Monoclinic Na2PbBr4 from first principles

Na2PbBr4 was modelled from Rb2PbI4 (C2/m) by replacing I by Br, then replacing Rb by Na.

HSE06: hybrid DFT (VASP), gave the structure
r2SCAN: meta-GGA DFT (VASP), relaxed for itself
PET-MAD-S 1.6: machine-learned potential, relaxed for itself
r2SCAN+rVV10: meta-GGA DFT (VASP), at the HSE06 geometry

Computing times, on virtual CPUs of a shared Intel Xeon server
Method | k-points | One run
HSE06 (VASP) | 3×3×3 | 3.3 min on 4 CPUs
r2SCAN (VASP) | 6×6×6 | 4.1 min on 2 CPUs
r2SCAN+rVV10 (VASP) | 6×6×6 | 10 min on 1 CPU
PBE0 (VASP) | 3×3×3 | 88 s on 8 CPUs
PET-MAD-S 1.6 | n/a | under 1 s on 1 CPU
One run is the wall time to compute the 7-atom cell from scratch, at fixed geometry with those k-points, plus any analysis of its bands, orbitals and charges, which differs between methods. Semilocal runs correct the energies, forces and stresses of HSE06 (VASP) for a coarse k-mesh, and a single run's time leaves them out.

The cell's proportions changed by 24% as it relaxed. A machine-learned potential finds that this structure, once disturbed, distorts and gains at least 35 meV per atom. Spin-orbit coupling is left out of the properties listed below, though the crystal holds Pb. The formation energy's elemental references include the Br2 molecule. The HSE06 k-mesh is coarse, which can put its gap about 0.1 eV off.

data_Na2PbBr4
_symmetry_space_group_name_H-M 'C2/m'
_symmetry_Int_Tables_number 12
_cell_length_a 14.597
_cell_length_b 4.215
_cell_length_c 9.448
_cell_angle_alpha 90
_cell_angle_beta 125.69
_cell_angle_gamma 90
loop_
_atom_site_label
_atom_site_fract_x
_atom_site_fract_y
_atom_site_fract_z
Na1 0.3732 0 0.2637
Br1 0.0345 0 0.3437
Br2 0.6833 0 0.11
Pb1 0 0 0

Na has 5 Br at 2.91 to 3.12 Å; Pb has 6 Br at 2.98 to 3.07 Å.

At 0 K, PET-MAD-S 1.6 finds a vibration that is very soft or unstable.

Property | Method and value
Band gap (eV) | HSE06 gives 3.76, r2SCAN gives 3.34, r2SCAN+rVV10 gives 3.30
Formation energy (eV/atom) | HSE06 gives −1.394, r2SCAN gives −1.532, PET-MAD-S 1.6 gives −1.535
Volume per atom (Å³) | HSE06 gives 33.72, r2SCAN gives 31.88, PET-MAD-S 1.6 gives 31.78
Harmonic-mean electron mass (m_e) | r2SCAN gives 2.737
Harmonic-mean hole mass (m_e) | r2SCAN gives 0.76

In HSE06 the gap is indirect.